BeCd6SeTe6 (R3m)

This crystal was modelled from MgCd6SeTe6 (R3m; itself made from CdTe by substitution) by replacing Mg by Be.

How was it computed?
Our DFT code relaxed the cell in r2SCAN, with our DFT code's soft PAW datasets, plane waves to 500 eV, Gaussian smearing of 0.02 eV. A copy was also relaxed with the hybrid HSE06 (our DFT code).

Computing times, on virtual CPUs of a shared AMD EPYC server
Method | k-points | One run
r2SCAN (our DFT code) | 7×7×7 | 3.1 min on 4 CPUs
TM (VASP) | 7×7×7 | not given
r2SCAN0 (our DFT code) | 4×4×4 | 4.5 min on 12 CPUs
HSE06 (our DFT code) | 4×4×4 | 4.6 min on 8 CPUs
One run is the wall time to compute the 14-atom cell from scratch, at fixed geometry with those k-points, plus any analysis of its bands, orbitals and charges, which differs between methods. Semilocal runs correct the energies, forces and stresses of r2SCAN0 (our DFT code) and HSE06 (our DFT code) for a coarse k-mesh, and a single run's time leaves them out.

A machine-learned potential finds that this structure, once disturbed, distorts and gains at least 38 meV per atom. Spin-orbit coupling is left out of the properties listed below, though the crystal holds Te. The HSE06 k-mesh is coarse, which can put its gap about 0.05 eV off.

Where are the atoms?
The crystal is trigonal (R3m). Its primitive cell in POSCAR format:
BeCd6SeTe6
1.0
4.5129 0 0
-2.2565 -3.9083 0
0 2.6055 -25.9748
Be Se Cd Te
1 1 6 6
Direct
0.999 0.998 0.997
0.3254 0.6509 0.9763
0.7097 0.4194 0.1292
0.426 0.8521 0.2781
0.1424 0.2848 0.4271
0.8587 0.7174 0.5761
0.575 0.1501 0.7251
0.2914 0.5827 0.8741
0.0298 0.0596 0.0894
0.7458 0.4917 0.2375
0.4622 0.9243 0.3865
0.1785 0.357 0.5355
0.8948 0.7897 0.6845
0.6112 0.2223 0.8335

What does the calculation predict?
Property | Method and value
Band gap (eV) | r2SCAN gives 1.02, HSE06 gives 1.36
Formation energy (eV/atom) | r2SCAN gives −0.501, HSE06 gives −0.526
Volume per atom (Å³) | r2SCAN gives 32.72, HSE06 gives 32.75
Harmonic-mean electron mass (m_e) | r2SCAN gives 0.122, HSE06 gives 0.132

In r2SCAN the gap is direct; the valence edge is mainly Te p; the conduction edge is mainly Cd s and Be s. r2SCAN0 typically makes a semiconductor's gap 0.7 eV too wide. The hybrid r2SCAN0 in our DFT code disagrees on the band gap, giving 2.30 eV. The machine-learned potential PET-OMat-S+D3(BJ) disagrees on the formation energy, giving −0.295 eV/atom.

What is known of its stability?
At 0 K, PBEsol in our DFT code finds it unstable against strain.